Relaxed structures: Ti3V2Si3

Biaxial strain was applied to Ti3V2Si3 in the (10-10) plane. Positive strain is tensile. Indices refer to the conventional cell of the ordered crystal (P63/mcm). The atoms and the rest of the lattice relaxed, so that the only stress is the imposed one.

Ti3V2Si3 (P63/mcm), relaxed in PBE (VASP):
{"group": "P6_3/mcm", "cell": {"a": 7.337, "c": 4.946}, "sites": [["Si", "6g", 0, 0.3989, 0.25], ["Ti", "6g", 0, 0.246, 0.75], ["V", "4d", "1/3", "2/3", 0]]}

Ti3V2Si3 (P63/mcm), -1.5% biaxial strain in the (10-10) plane, relaxed in r2SCAN (VASP):
{"group": "Cmcm", "cell": {"a": 12.792, "b": 7.204, "c": 4.851}, "sites": [["Si", "4c", 0, 0.4024, 0.75], ["Si", "8g", 0.1997, 0.199, 0.25], ["Ti", "4c", 0, 0.2374, 0.25], ["Ti", "8g", 0.1235, 0.1256, 0.75], ["V", "8e", 0.1661, 0.5, 0]]}

Ti3V2Si3 (P63/mcm), -1.5% biaxial strain in the (10-10) plane, relaxed in PBE (VASP):
{"group": "Cmcm", "cell": {"a": 12.836, "b": 7.227, "c": 4.872}, "sites": [["Si", "4c", 0, 0.402, 0.75], ["Si", "8g", 0.1996, 0.1988, 0.25], ["Ti", "4c", 0, 0.2371, 0.25], ["Ti", "8g", 0.1234, 0.1255, 0.75], ["V", "8e", 0.1661, 0.5, 0]]}

Ti3V2Si3 (P63/mcm), +1.5% biaxial strain in the (10-10) plane, relaxed in r2SCAN (VASP):
{"group": "Cmcm", "cell": {"a": 12.544, "b": 7.423, "c": 4.999}, "sites": [["Si", "4c", 0, 0.3957, 0.25], ["Si", "8g", 0.1996, 0.2, 0.75], ["Ti", "4c", 0, 0.2549, 0.75], ["Ti", "8g", 0.1225, 0.1203, 0.25], ["V", "8e", 0.1671, 0.5, 0]]}

Ti3V2Si3 (P63/mcm), +1.5% biaxial strain in the (10-10) plane, relaxed in PBE (VASP):
{"group": "Cmcm", "cell": {"a": 12.586, "b": 7.447, "c": 5.02}, "sites": [["Si", "4c", 0, 0.3957, 0.25], ["Si", "8g", 0.1994, 0.1999, 0.75], ["Ti", "4c", 0, 0.2546, 0.75], ["Ti", "8g", 0.1225, 0.1204, 0.25], ["V", "8e", 0.1671, 0.5, 0]]}

Ti3V2Si3 (P63/mcm), +3% biaxial strain in the (10-10) plane, relaxed in r2SCAN (VASP):
{"group": "Cmcm", "cell": {"a": 12.438, "b": 7.533, "c": 5.073}, "sites": [["Si", "4c", 0, 0.393, 0.25], ["Si", "8g", 0.1995, 0.2, 0.75], ["Ti", "4c", 0, 0.2618, 0.75], ["Ti", "8g", 0.1223, 0.1184, 0.25], ["V", "8e", 0.1676, 0.5, 0]]}

Ti3V2Si3 (P63/mcm), +3% biaxial strain in the (10-10) plane, relaxed in PBE (VASP):
{"group": "Cmcm", "cell": {"a": 12.478, "b": 7.557, "c": 5.095}, "sites": [["Si", "4c", 0, 0.393, 0.25], ["Si", "8g", 0.1994, 0.2, 0.75], ["Ti", "4c", 0, 0.2615, 0.75], ["Ti", "8g", 0.1222, 0.1185, 0.25], ["V", "8e", 0.1676, 0.5, 0]]}

Ti3V2Si3 (P63/mcm), +3% biaxial strain in the (10-10) plane, other dimensions held, relaxed in r2SCAN (VASP):
{"group": "Cmcm", "cell": {"a": 12.668, "b": 7.533, "c": 5.073}, "sites": [["Si", "4c", 0, 0.394, 0.25], ["Si", "8g", 0.1989, 0.1993, 0.75], ["Ti", "4c", 0, 0.2585, 0.75], ["Ti", "8g", 0.1236, 0.1211, 0.25], ["V", "8e", 0.1672, 0.5, 0]]}

Ti3V2Si3 (P63/mcm), +3% biaxial strain in the (10-10) plane, other dimensions held, relaxed in PBE (VASP):
{"group": "Cmcm", "cell": {"a": 12.708, "b": 7.557, "c": 5.095}, "sites": [["Si", "4c", 0, 0.394, 0.25], ["Si", "8g", 0.1988, 0.1992, 0.75], ["Ti", "4c", 0, 0.2582, 0.75], ["Ti", "8g", 0.1235, 0.1212, 0.25], ["V", "8e", 0.1672, 0.5, 0]]}
